Trigonal Ru2SiGe from first principles

This crystal was modelled from RuSi (Pm-3m) by making a 3 + 3 superlattice of Si and Ge (111) planes.

Method
Structure relaxed by r2SCAN in the program VASP. Relaxed separately: PBEsol (VASP) and the machine-learned potential PET-MAD-S 1.6.

Computing times, on virtual CPUs of a shared Intel Xeon server
Method | k-points | One run
r2SCAN (VASP) | 8×8×3 | 3.5 min on 2 CPUs
PBEsol (VASP) | 8×8×3 | 3.3 min on 1 CPU
rSCAN (VASP) | 8×8×3 | 3.9 min on 1 CPU
PET-MAD-S 1.6 | n/a | under 1 s on 1 CPU
One run is the wall time to compute the 12-atom cell from scratch, at fixed geometry with those k-points, plus any analysis of its bands, orbitals and charges, which differs between methods.

The density of states is a broadened average over interpolated bands, and can be 20% or more from the value at the Fermi level itself.

Structure
{"space_group": "P-3m1 (No. 164)", "abc_angstrom": [4.187, 4.187, 10.3], "angles": [90, 90, 120], "sites": [["Ge", "2d", 0.6667, 0.3333, 0.3286], ["Si", "2d", 0.3333, 0.6667, 0.1616], ["Si", "1a", 0, 0, 0], ["Ge", "1b", 0, 0, 0.5], ["Ru", "2c", 0, 0, 0.2404], ["Ru", "2d", 0.6667, 0.3333, 0.0788], ["Ru", "2d", 0.3333, 0.6667, 0.4116]]}

Properties
Property | Method and value
Formation energy (eV/atom) | r2SCAN gives −0.420, PBEsol gives −0.494, PET-MAD-S 1.6 gives −0.436
Volume per atom (Å³) | r2SCAN gives 13.03, PBEsol gives 12.93, PET-MAD-S 1.6 gives 13.00
Bulk modulus (GPa) | PET-MAD-S 1.6 gives 214
Density of states within 0.4 eV of E_F (states/eV per atom) | r2SCAN gives 0.21, PBEsol gives 0.23

It has no band gap in r2SCAN.

Stability
At 0 K, PET-MAD-S 1.6 finds no imaginary vibration in a supercell of 48 atoms.